Relaxed structures: TaW2B6

A uniaxial stress strained TaW2B6 along [11-20]. Positive strain is tensile. Indices refer to the conventional cell of the ordered crystal (R-3m). On the hexagonal axes of the simpler crystal in which W and Ta aren't told apart, [11-20] is of the type <10-10>. The atoms and the rest of the lattice relaxed, so that the only stress is the imposed one.

TaW2B6 (R-3m), relaxed in r2SCAN+SOC (our DFT code):
{"group": "R-3m", "cell": {"a": 5.293, "c": 9.901}, "sites": [["B", "18f", 0, 0.3282, 0], ["Ta", "3b", 0, 0, 0.5], ["W", "6c", 0, 0, 0.1817]]}

TaW2B6 (R-3m), relaxed in mBEEF (VASP):
{"group": "R-3m", "cell": {"a": 5.245, "c": 9.919}, "sites": [["B", "18f", 0, 0.3289, 0], ["Ta", "3b", 0, 0, 0.5], ["W", "6c", 0, 0, 0.1806]]}

TaW2B6 (R-3m), relaxed in HISS (our DFT code):
{"group": "R-3m", "cell": {"a": 5.261, "c": 9.841}, "sites": [["B", "18f", 0, 0.3281, 0], ["Ta", "3b", 0, 0, 0.5], ["W", "6c", 0, 0, 0.1819]]}

TaW2B6 (R-3m), -0.5% uniaxial strain along [11-20], relaxed in r2SCAN (our DFT code):
{"group": "C2/m", "cell": {"a": 7.289, "b": 5.268, "c": 4.504, "beta": 112.43}, "sites": [["B", "4g", 0, 0.1718, 0], ["B", "8j", 0.1641, 0.3358, 0.3284], ["Ta", "2c", 0, 0, 0.5], ["W", "4i", 0.1817, 0.5, 0.8193]]}

TaW2B6 (R-3m), -0.5% uniaxial strain along [11-20], relaxed in PBEsol (our DFT code):
{"group": "C2/m", "cell": {"a": 7.245, "b": 5.262, "c": 4.484, "beta": 112.12}, "sites": [["B", "4g", 0, 0.1715, 0], ["B", "8j", 0.1643, 0.3356, 0.3287], ["Ta", "2c", 0, 0, 0.5], ["W", "4i", 0.1802, 0.5, 0.8203]]}

TaW2B6 (R-3m), -0.5% uniaxial strain along [11-20], relaxed in r2SCAN+SOC (our DFT code):
{"group": "C2/m", "cell": {"a": 7.29, "b": 5.266, "c": 4.503, "beta": 112.43}, "sites": [["B", "4g", 0, 0.1718, 0], ["B", "8j", 0.1641, 0.3358, 0.3284], ["Ta", "2c", 0, 0, 0.5], ["W", "4i", 0.1818, 0.5, 0.8188]]}

TaW2B6 (R-3m), -0.5% uniaxial strain along [11-20], relaxed in mBEEF (VASP):
{"group": "C2/m", "cell": {"a": 7.289, "b": 5.219, "c": 4.489, "beta": 112.99}, "sites": [["B", "4g", 0, 0.1712, 0], ["B", "8j", 0.1645, 0.3355, 0.329], ["Ta", "2c", 0, 0, 0.5], ["W", "4i", 0.1806, 0.5, 0.8198]]}

TaW2B6 (R-3m), -1% uniaxial strain along [11-20], relaxed in r2SCAN (our DFT code):
{"group": "C2/m", "cell": {"a": 7.304, "b": 5.241, "c": 4.508, "beta": 112.47}, "sites": [["B", "4g", 0, 0.1717, 0], ["B", "8j", 0.1642, 0.3357, 0.3285], ["Ta", "2c", 0, 0, 0.5], ["W", "4i", 0.1815, 0.5, 0.8194]]}

TaW2B6 (R-3m), -1% uniaxial strain along [11-20], relaxed in PBEsol (our DFT code):
{"group": "C2/m", "cell": {"a": 7.26, "b": 5.235, "c": 4.49, "beta": 112.18}, "sites": [["B", "4g", 0, 0.1715, 0], ["B", "8j", 0.1643, 0.3355, 0.3288], ["Ta", "2c", 0, 0, 0.5], ["W", "4i", 0.1802, 0.5, 0.8206]]}

TaW2B6 (R-3m), -1% uniaxial strain along [11-20], relaxed in r2SCAN+SOC (our DFT code):
{"group": "C2/m", "cell": {"a": 7.306, "b": 5.24, "c": 4.507, "beta": 112.49}, "sites": [["B", "4g", 0, 0.1718, 0], ["B", "8j", 0.1642, 0.3357, 0.3286], ["Ta", "2c", 0, 0, 0.5], ["W", "4i", 0.1818, 0.5, 0.8194]]}

TaW2B6 (R-3m), -1% uniaxial strain along [11-20], relaxed in mBEEF (VASP):
{"group": "C2/m", "cell": {"a": 7.305, "b": 5.192, "c": 4.494, "beta": 113.06}, "sites": [["B", "4g", 0, 0.1712, 0], ["B", "8j", 0.1645, 0.3353, 0.3292], ["Ta", "2c", 0, 0, 0.5], ["W", "4i", 0.1807, 0.5, 0.8203]]}

TaW2B6 (R-3m), -1.5% uniaxial strain along [11-20], relaxed in r2SCAN (our DFT code):
{"group": "C2/m", "cell": {"a": 7.32, "b": 5.215, "c": 4.513, "beta": 112.54}, "sites": [["B", "4g", 0, 0.1718, 0], ["B", "8j", 0.1642, 0.3356, 0.3287], ["Ta", "2c", 0, 0, 0.5], ["W", "4i", 0.1816, 0.5, 0.8198]]}

TaW2B6 (R-3m), -1.5% uniaxial strain along [11-20], relaxed in PBEsol (our DFT code):
{"group": "C2/m", "cell": {"a": 7.275, "b": 5.209, "c": 4.495, "beta": 112.25}, "sites": [["B", "4g", 0, 0.1716, 0], ["B", "8j", 0.1643, 0.3354, 0.329], ["Ta", "2c", 0, 0, 0.5], ["W", "4i", 0.1803, 0.5, 0.8209]]}

TaW2B6 (R-3m), -1.5% uniaxial strain along [11-20], relaxed in r2SCAN+SOC (our DFT code):
{"group": "C2/m", "cell": {"a": 7.322, "b": 5.213, "c": 4.512, "beta": 112.55}, "sites": [["B", "4g", 0, 0.1718, 0], ["B", "8j", 0.1642, 0.3356, 0.3288], ["Ta", "2c", 0, 0, 0.5], ["W", "4i", 0.1818, 0.5, 0.82]]}

TaW2B6 (R-3m), -1.5% uniaxial strain along [11-20], relaxed in mBEEF (VASP):
{"group": "C2/m", "cell": {"a": 7.322, "b": 5.166, "c": 4.498, "beta": 113.14}, "sites": [["B", "4g", 0, 0.1713, 0], ["B", "8j", 0.1645, 0.3352, 0.3294], ["Ta", "2c", 0, 0, 0.5], ["W", "4i", 0.1808, 0.5, 0.8209]]}

TaW2B6 (R-3m), -1.5% uniaxial strain along [11-20], relaxed in HSE06 (our DFT code):
{"group": "C2/m", "cell": {"a": 7.299, "b": 5.204, "c": 4.501, "beta": 112.46}, "sites": [["B", "4g", 0, 0.1718, 0], ["B", "8j", 0.1642, 0.3356, 0.3287], ["Ta", "2c", 0, 0, 0.5], ["W", "4i", 0.182, 0.5, 0.8195]]}

TaW2B6 (R-3m), -1.5% uniaxial strain along [11-20], relaxed in HISS (our DFT code):
{"group": "C2/m", "cell": {"a": 7.274, "b": 5.183, "c": 4.484, "beta": 112.53}, "sites": [["B", "4g", 0, 0.1718, 0], ["B", "8j", 0.1642, 0.3356, 0.3287], ["Ta", "2c", 0, 0, 0.5], ["W", "4i", 0.1821, 0.5, 0.8195]]}

TaW2B6 (R-3m), -1.5% uniaxial strain along [11-20], other dimensions held, relaxed in r2SCAN (our DFT code):
{"group": "C2/m", "cell": {"a": 7.274, "b": 5.215, "c": 4.498, "beta": 112.35}, "sites": [["B", "4g", 0, 0.1717, 0], ["B", "8j", 0.1641, 0.3356, 0.3285], ["Ta", "2c", 0, 0, 0.5], ["W", "4i", 0.181, 0.5, 0.8196]]}

TaW2B6 (R-3m), -1.5% uniaxial strain along [11-20], other dimensions held, relaxed in PBEsol (our DFT code):
{"group": "C2/m", "cell": {"a": 7.23, "b": 5.209, "c": 4.479, "beta": 112.05}, "sites": [["B", "4g", 0, 0.1715, 0], ["B", "8j", 0.1643, 0.3354, 0.3288], ["Ta", "2c", 0, 0, 0.5], ["W", "4i", 0.1798, 0.5, 0.8208]]}

TaW2B6 (R-3m), -1.5% uniaxial strain along [11-20], other dimensions held, relaxed in r2SCAN+SOC (our DFT code):
{"group": "C2/m", "cell": {"a": 7.274, "b": 5.213, "c": 4.498, "beta": 112.37}, "sites": [["B", "4g", 0, 0.1718, 0], ["B", "8j", 0.1641, 0.3357, 0.3286], ["Ta", "2c", 0, 0, 0.5], ["W", "4i", 0.1812, 0.5, 0.8195]]}

TaW2B6 (R-3m), -1.5% uniaxial strain along [11-20], other dimensions held, relaxed in mBEEF (VASP):
{"group": "C2/m", "cell": {"a": 7.274, "b": 5.166, "c": 4.484, "beta": 112.92}, "sites": [["B", "4g", 0, 0.1712, 0], ["B", "8j", 0.1645, 0.3352, 0.3292], ["Ta", "2c", 0, 0, 0.5], ["W", "4i", 0.1803, 0.5, 0.8206]]}
